Computed properties of Fe3Pd (P2/m)

This crystal was built from Fe3Ni (P2/m; itself made from Fe by substitution) by replacing Ni by Pd.

How was it computed?
We optimised the atoms and lattice with plane-wave PBEsol in GPAW, keeping the symmetry. We then ran all-electron LDA (VWN) (FLEUR) on the result. For comparison we relaxed it with the machine-learned potential PET-OMat-S and BEEF-vdW (VASP).

Computing times, on virtual CPUs of a shared AMD EPYC server
Method | k-points | One run
PBEsol (GPAW) | 14×9×8 | 5.6 min on 8 CPUs
BEEF-vdW (VASP) | 14×9×8 | not given
LDA (VWN) (FLEUR) | 14×9×8 | not given
RPA@PBEsol (VASP) | n/a | not given
PET-OMat-S | n/a | under 1 s on 1 CPU
PBEsol+DMFT (w2dynamics) | 16×10×8 | not given
One run is the wall time to compute the 4-atom cell from scratch, at fixed geometry with those k-points, plus any analysis of its bands, orbitals and charges, which differs between methods. The RPA's time for a cell covers about twenty starts of its program, on the primitive cell and several k-meshes, which count as one run. DMFT's k-points and times are for primitive cells, which can have fewer atoms, and one run covers its bands and all the iterations of its loop.

The Fermi velocity is from interpolated bands, which at times puts it 10 to 20% too low. BEEF-vdW is a GGA with nonlocal correlation for dispersion forces, fitted with surface chemistry in mind. The density of states is a broadened average over interpolated bands, and can be 20% or more from the value at the Fermi level itself. Bulk Fe3Pd was computed with parallel spins. At its relaxed geometry under PBEsol, one antiparallel start ends about 395 meV per magnetic atom higher, and no other order was tried.

What does the calculation predict?
Property | PBEsol | PET-OMat-S | BEEF-vdW | LDA (VWN)
Formation energy (eV/atom) | 0.079 | 0.055 | 0.043 | n/a
Spin moment per atom (μB) | 2.10 | n/a | 2.14 | 2.07
Volume per atom (Å³) | 12.44 | 12.88 | 13.15 | n/a
Bulk modulus (GPa) | n/a | 154 | n/a | n/a
Density of states at E_F (states/eV per atom) | 0.78 | n/a | 0.78 | 0.86
Highest phonon at Γ (cm⁻¹) | n/a | 266 | 262 | n/a
Mean Fermi velocity (10⁵ m/s) | 3.3 | n/a | 3.4 | 3.2

It has no band gap in PBEsol, and the states at the Fermi level are mainly Fe d. Dynamical mean-field theory (PBEsol+DMFT in w2dynamics; U = 6.6 eV and J = 0.82 eV on Fe d; U = 5.1 eV and J = 0.7 eV on Pd d) describes the paramagnet at 600 K. Such results depend on U and J. The paramagnet is a bad metal, in which d electrons of Fe scatter too strongly to form quasiparticles, so it has no mass enhancement. It has unscreened d moments of up to 2.3 μB.

What is known of its stability?
At 0 K, BEEF-vdW finds no imaginary vibration at the zone centre. In PBEsol it is unstable against its elements. The RPA's numerical error is about 5 meV per atom in a crystal with a clear gap and 15 in one without (40 in a magnetic metal), or at times three times that, so it doesn't resolve smaller differences. Its formation energies count from magnetic elements whose own energies can be 0.1 to 0.2 eV per atom off. In RPA@PBEsol (VASP), at the PBEsol geometry and so with some strain energy, this crystal's formation energy from the elements is −0.052 eV/atom.

Where are the atoms?
The crystal is monoclinic (P2/m). Its primitive cell in fractional coordinates:
a, b, c = 2.551, 4.051, 4.915 Å; α, β, γ = 90°, 101.51°, 90°
Fe 0.2238 0 0.2655
Fe 0.7762 0 0.7345
Fe 0 0.5 0.5
Pd 0.5 0.5 0